Relaxed structures from a DFT study of Li on Cu's site in Cu2O (Pn-3m)

They can include metastable forms and reference structures, such as a clean host or a free molecule. Learned potentials proposed many of the starting structures, and made any amorphous part.

A periodic cell (Cu35LiO18), relaxed in r2SCAN:
54
Lattice="0 -4.2466 -8.4931 -8.4931 0 4.2466 -4.2466 8.4931 0" pbc="T T T"
Li -0.006 -4.238 -8.49
O -3.174 1.057 -7.417
Cu -4.256 -2.117 -6.354
Cu -2.103 -0.01 -6.366
Cu -4.243 2.051 -6.3
Cu -6.431 4.253 -6.304
O -5.326 -1.063 -5.289
O -1.034 -1.071 -5.309
O -9.559 3.161 -5.324
O -5.316 3.175 -5.317
Cu -2.113 -2.13 -4.256
Cu -8.493 0.007 -4.253
Cu -8.505 4.241 -4.258
Cu -6.367 -2.12 -4.197
Cu -4.242 -0.008 -4.235
Cu -10.556 2.052 -4.247
Cu -6.374 2.121 -4.242
Cu -4.255 4.241 -4.248
O -7.453 -3.206 -3.208
O -3.162 1.044 -3.175
O -7.431 1.062 -3.174
O -7.437 5.306 -3.198
Cu -8.438 -2.118 -2.117
Cu -4.242 -2.122 -2.124
Cu -6.364 0.001 -2.113
Cu -2.117 -0.048 -2.122
Cu -8.501 2.133 -2.126
Cu -4.231 2.113 -2.124
Cu -6.369 4.247 -2.137
Cu -10.611 4.295 -2.127
Cu -4.288 6.367 -2.129
O -5.296 -1.058 -1.052
O -9.571 3.2 -1.073
O -5.3 3.186 -1.078
O -5.273 7.456 -1.04
Cu -6.363 6.369 -0.055
Cu -8.477 0.007 0
Cu -4.229 0.006 0.009
Cu -10.613 2.121 -0.002
Cu -6.358 2.127 -0.009
Cu -2.179 2.195 -0.001
Cu -4.24 4.24 0.004
Cu -8.491 4.255 -0.016
Cu -10.619 6.377 0.006
O -7.408 5.314 1.035
O -7.416 1.074 1.068
O -3.174 1.085 1.076
O -11.696 5.318 1.061
Cu -6.302 -0.005 2.057
Cu -8.49 2.196 2.051
Cu -6.366 4.248 2.119
Cu -10.63 4.256 2.118
Cu -8.477 6.365 2.103
O -9.559 3.189 3.17

A periodic cell (Cu35LiO18), relaxed in r2SCAN:
54
Lattice="0 -4.2466 -8.4931 -8.4931 0 4.2466 -4.2466 8.4931 0" pbc="T T T"
O -3.151 1.055 -7.453
Cu -4.243 -2.12 -6.36
Cu -2.086 -0.009 -6.391
Cu -4.237 2.04 -6.321
Cu -6.421 4.246 -6.344
O -9.541 3.149 -5.375
O -5.324 -1.085 -5.286
O -1.039 -1.068 -5.309
O -5.345 3.141 -5.342
Cu -2.126 -2.131 -4.266
Cu -8.498 0.012 -4.269
Cu -10.536 2.045 -4.289
Cu -2.141 2.121 -4.269
Cu -8.498 4.228 -4.298
Cu -4.294 4.229 -4.284
Cu -6.373 -2.122 -4.178
Cu -4.248 -0.009 -4.245
Cu -6.392 2.1 -4.247
O -7.49 -3.216 -3.226
O -7.436 1.042 -3.163
O -3.171 1.045 -3.183
O -7.462 5.304 -3.219
Cu -6.391 4.245 -2.16
Cu -8.465 -2.13 -2.126
Cu -4.259 -2.126 -2.135
Cu -2.132 -0.05 -2.127
Cu -6.362 -0.015 -2.104
Cu -8.514 2.124 -2.132
Cu -4.242 2.118 -2.136
Cu -10.656 4.279 -2.143
Cu -4.334 6.358 -2.149
O -9.595 3.2 -1.098
O -5.312 3.196 -1.095
O -5.288 -1.065 -1.035
O -5.284 7.465 -1.036
Cu -6.36 6.37 -0.051
Cu -8.473 0.009 -0.006
Cu -4.208 0.013 0.003
Cu -6.362 2.137 -0.019
Cu -2.165 2.232 -0.02
Cu -8.492 4.238 -0.046
Cu -4.229 4.242 -0.024
Cu -10.645 6.373 -0.01
O -11.746 5.319 1.025
O -7.394 5.278 1.011
O -7.414 1.079 1.065
O -3.151 1.108 1.053
Cu -6.27 0.002 2.018
Cu -8.494 2.221 2.019
Cu -6.354 4.226 2.11
Cu -10.667 4.271 2.086
Cu -8.458 6.343 2.071
O -9.565 3.221 3.127
Li -8.312 0.062 3.975

A periodic cell (Cu79LiO40), relaxed in r2SCAN:
120
Lattice="4.2466 8.4931 8.4931 8.4931 -4.2466 8.4931 4.2466 8.4931 -8.4931" pbc="T T T"
Cu 4.242 8.485 -4.25
Cu 6.372 6.375 -4.25
Cu 6.371 10.617 -4.247
O 5.318 5.306 -3.182
O 5.305 9.549 -3.191
Cu 2.123 4.238 -2.112
Cu 6.377 4.246 -2.115
Cu 4.251 6.365 -2.122
Cu 8.499 6.364 -2.123
Cu 6.369 8.492 -2.127
Cu 8.489 10.62 -2.125
Cu 6.368 12.738 -2.125
O 7.434 7.432 -1.066
O 7.435 11.683 -1.057
O 3.176 3.174 -1.041
Cu 2.122 2.122 0.045
Cu 6.37 2.123 0
Cu 4.245 4.244 0.006
Cu 8.5 4.257 0.01
Li 12.73 4.254 0.004
Cu 6.371 6.373 -0.001
Cu 10.559 6.434 -0.001
Cu 4.247 8.493 0
Cu 8.49 8.499 -0.001
Cu 6.371 10.619 0
Cu 8.499 12.741 0.008
O 1.035 1.035 1.036
O 5.301 1.056 1.049
O 5.308 5.312 1.061
O 9.562 5.324 1.072
O 5.307 9.559 1.06
O 9.557 9.554 1.066
O 9.564 13.8 1.075
Cu 2.123 0.041 2.12
Cu 4.248 2.122 2.119
Cu 8.499 2.123 2.11
Cu 2.127 4.247 2.125
Cu 6.369 4.247 2.122
Cu 4.247 6.373 2.126
Cu 8.488 6.378 2.131
Cu 12.786 6.369 2.124
Cu 6.367 8.497 2.125
Cu 10.625 8.489 2.123
Cu 8.495 10.618 2.125
Cu 10.627 12.733 2.133
Cu 10.56 4.25 2.181
Cu 8.493 14.799 2.186
O 3.173 -1.049 3.171
O 3.192 3.186 3.188
O 7.434 3.18 3.178
O 11.669 3.176 3.179
O 7.424 7.436 3.193
O 11.695 7.422 3.173
O 7.432 11.687 3.18
O 11.689 11.672 3.194
Cu 4.239 0.002 4.238
Cu 8.491 0.001 4.24
Cu 6.367 2.124 4.239
Cu 10.613 2.116 4.249
Cu 8.492 4.243 4.244
Cu 10.628 6.367 4.239
Cu 8.495 8.496 4.249
Cu 12.743 8.488 4.242
Cu 6.374 10.624 4.243
Cu 4.245 4.251 4.252
Cu 6.36 6.372 4.255
Cu 4.254 8.501 4.25
Cu 10.622 10.614 4.254
Cu 8.497 12.738 4.252
Cu 12.75 12.736 4.255
O 5.299 1.066 5.299
O 9.556 1.052 5.312
O 5.294 5.317 5.32
O 9.564 5.304 5.3
O 5.319 9.564 5.314
O 9.554 9.558 5.315
O 13.797 9.553 5.305
O 13.815 13.787 5.322
Cu 8.493 -2.061 6.308
Cu 6.426 8.489 6.314
Cu 6.36 0.005 6.36
Cu 8.493 2.121 6.368
Cu 6.363 4.249 6.37
Cu 10.621 4.242 6.368
Cu 4.206 6.371 6.371
Cu 8.499 6.36 6.363
Cu 12.741 6.366 6.368
Cu 10.619 8.492 6.371
Cu 8.489 10.616 6.382
Cu 12.741 10.617 6.374
Cu 14.867 12.697 6.374
O 7.422 -1.062 7.419
O 7.431 3.184 7.428
O 11.681 3.18 7.432
O 7.424 7.414 7.422
O 11.68 7.427 7.432
O 11.686 11.682 7.443
O 15.956 11.706 7.458
Cu 14.867 10.617 8.446
Cu 8.488 -0.003 8.485
Cu 6.371 2.122 8.493
Cu 10.616 2.12 8.493
Cu 8.498 4.24 8.494
Cu 6.426 6.305 8.495
Cu 10.616 6.366 8.494
Cu 8.487 8.481 8.483
Cu 12.743 8.495 8.486
O 13.812 9.566 9.532
O 9.553 1.055 9.55
O 9.554 5.306 9.559
Cu 8.499 2.118 10.618
Cu 10.62 4.247 10.62
Cu 8.489 6.374 10.616
Cu 12.737 6.374 10.615
Cu 10.611 8.493 10.607
Cu 14.864 8.502 10.604
O 11.684 3.19 11.684
O 11.669 7.433 11.675
Cu 10.618 2.122 12.74
Cu 10.616 6.364 12.743

A periodic cell (Cu35LiO18), relaxed in HSE06:
54
Lattice="0 -4.2466 -8.4931 -8.4931 0 4.2466 -4.2466 8.4931 0" pbc="T T T"
Li -0.005 -4.239 -8.49
O -3.171 1.053 -7.418
Cu -4.256 -2.116 -6.352
Cu -2.101 -0.011 -6.365
Cu -4.242 2.073 -6.326
Cu -6.406 4.252 -6.328
O -5.325 -1.062 -5.288
O -1.032 -1.072 -5.31
O -9.555 3.162 -5.326
O -5.316 3.172 -5.316
Cu -2.11 -2.129 -4.254
Cu -8.495 0.006 -4.251
Cu -8.502 4.24 -4.258
Cu -6.376 -2.125 -4.209
Cu -4.243 -0.007 -4.236
Cu -10.578 2.077 -4.248
Cu -6.375 2.119 -4.242
Cu -4.256 4.242 -4.25
O -7.458 -3.211 -3.212
O -3.162 1.044 -3.177
O -7.434 1.062 -3.173
O -7.436 5.306 -3.199
Cu -8.449 -2.126 -2.125
Cu -4.243 -2.123 -2.125
Cu -6.365 0 -2.114
Cu -2.108 -0.036 -2.118
Cu -8.502 2.134 -2.125
Cu -4.23 2.112 -2.125
Cu -6.367 4.248 -2.136
Cu -10.622 4.282 -2.131
Cu -4.278 6.375 -2.122
O -5.297 -1.059 -1.051
O -9.57 3.201 -1.072
O -5.297 3.185 -1.078
O -5.27 7.46 -1.035
Cu -8.476 0.006 0.001
Cu -4.231 0.008 0.01
Cu -10.613 2.122 -0.001
Cu -6.357 2.129 -0.008
Cu -2.156 2.171 0
Cu -4.238 4.241 0.002
Cu -8.49 4.254 -0.015
Cu -10.622 6.376 0.004
Cu -6.355 6.374 -0.043
O -7.408 5.312 1.035
O -7.416 1.076 1.066
O -3.178 1.084 1.077
O -11.699 5.319 1.061
Cu -6.327 -0.004 2.081
Cu -8.49 2.174 2.077
Cu -6.367 4.248 2.12
Cu -10.631 4.257 2.117
Cu -8.478 6.364 2.101
O -9.562 3.193 3.17

A periodic cell (Cu35LiO18), relaxed in DD-RSH-CAM:
54
Lattice="0 -4.2466 -8.4931 -8.4931 0 4.2466 -4.2466 8.4931 0" pbc="T T T"
Li -0.003 -4.241 -8.491
O -3.17 1.058 -7.422
Cu -4.251 -2.116 -6.352
Cu -2.1 -0.008 -6.365
Cu -4.24 2.099 -6.354
Cu -6.381 4.25 -6.354
O -5.325 -1.065 -5.289
O -1.031 -1.075 -5.315
O -9.557 3.168 -5.324
O -5.311 3.173 -5.319
Cu -2.108 -2.127 -4.252
Cu -8.499 4.241 -4.255
Cu -6.388 -2.136 -4.228
Cu -8.494 0.002 -4.249
Cu -4.243 -0.011 -4.233
Cu -10.599 2.102 -4.25
Cu -6.375 2.119 -4.245
Cu -4.255 4.246 -4.249
O -7.467 -3.222 -3.224
O -3.16 1.042 -3.178
O -7.436 1.065 -3.174
O -7.432 5.308 -3.196
Cu -8.468 -2.14 -2.138
Cu -4.243 -2.123 -2.125
Cu -6.368 0 -2.116
Cu -2.096 -0.018 -2.109
Cu -8.502 2.136 -2.122
Cu -4.23 2.111 -2.128
Cu -6.364 4.248 -2.134
Cu -10.636 4.264 -2.141
Cu -4.262 6.388 -2.11
O -5.3 -1.061 -1.054
O -9.572 3.203 -1.071
O -5.295 3.183 -1.076
O -5.263 7.47 -1.025
Cu -8.476 0.002 0.001
Cu -4.233 0.006 0.006
Cu -10.613 2.123 -0.001
Cu -6.357 2.129 -0.005
Cu -2.134 2.146 0.001
Cu -4.238 4.245 -0.001
Cu -8.49 4.259 -0.017
Cu -10.624 6.375 0.003
Cu -6.343 6.384 -0.022
O -7.408 5.314 1.037
O -7.42 1.075 1.07
O -3.175 1.079 1.075
O -11.7 5.322 1.066
Cu -6.352 -0.002 2.106
Cu -8.492 2.148 2.104
Cu -6.367 4.248 2.121
Cu -10.631 4.255 2.117
Cu -8.482 6.364 2.102
O -9.562 3.189 3.173
